Pb2Zr2Ni3O8 (I4/mmm)

This crystal was derived from Sr2Zr2Ni3O8 (I4/mmm; itself made from La4Ni3O8 by substitution) by replacing Sr by Pb.

We optimised the atoms and lattice with plane-wave PBEsol in VASP, keeping the symmetry. For comparison we relaxed it with the machine-learned potential MACE-MPA-0.

Computing times, on virtual CPUs of a shared server
Method | k-points | One run
PBEsol (VASP) | 8×8×8 | 7.1 min on 16 CPUs
MACE-MPA-0 | n/a | under 1 s on 1 CPU
One run is the wall time to compute the 15-atom cell from scratch, at fixed geometry with those k-points, plus any analysis of its bands, orbitals and charges, which differs between methods.

A machine-learned potential finds that this structure, once disturbed, distorts and gains at least 76 meV per atom. The density of states is a broadened average over interpolated bands, and can be 20% or more from the value at the Fermi level itself. PBEsol often misses the gap of magnetic compounds like this one. The spins were started parallel, and another order may lie lower.

The crystal is tetragonal (I4/mmm). Its primitive cell in POSCAR format:
Pb2Zr2Ni3O8
1.0
0 -3.776 0
-3.776 0 0
1.888 -1.888 -14.4865
O Ni Pb Zr
8 3 2 2
Direct
0.9076 0.5924 0.1847
0.75 0.75 0.5
0.4076 0.0924 0.1847
0.25 0.25 0.5
0 0.5 0
0.0924 0.4076 0.8153
0.5924 0.9076 0.8153
0.5 0 0
0.0969 0.9031 0.8061
0.9031 0.0969 0.1939
0 0 0
0.2938 0.7062 0.4124
0.7062 0.2938 0.5876
0.4428 0.5572 0.1143
0.5572 0.4428 0.8857

Property | Method and value
Formation energy (eV/atom) | PBEsol gives −1.668
Spin moment per atom (μB) | PBEsol gives 0.02
Volume per atom (Å³) | PBEsol gives 13.77, MACE-MPA-0 gives 16.03
Density of states within 0.4 eV of E_F (states/eV per atom) | PBEsol gives 0.30

It has no band gap in PBEsol, and the states at the Fermi level are mainly Ni d.

At 0 K, MACE-MPA-0 finds it unstable, with imaginary vibration at the zone centre (down to 162i cm⁻¹).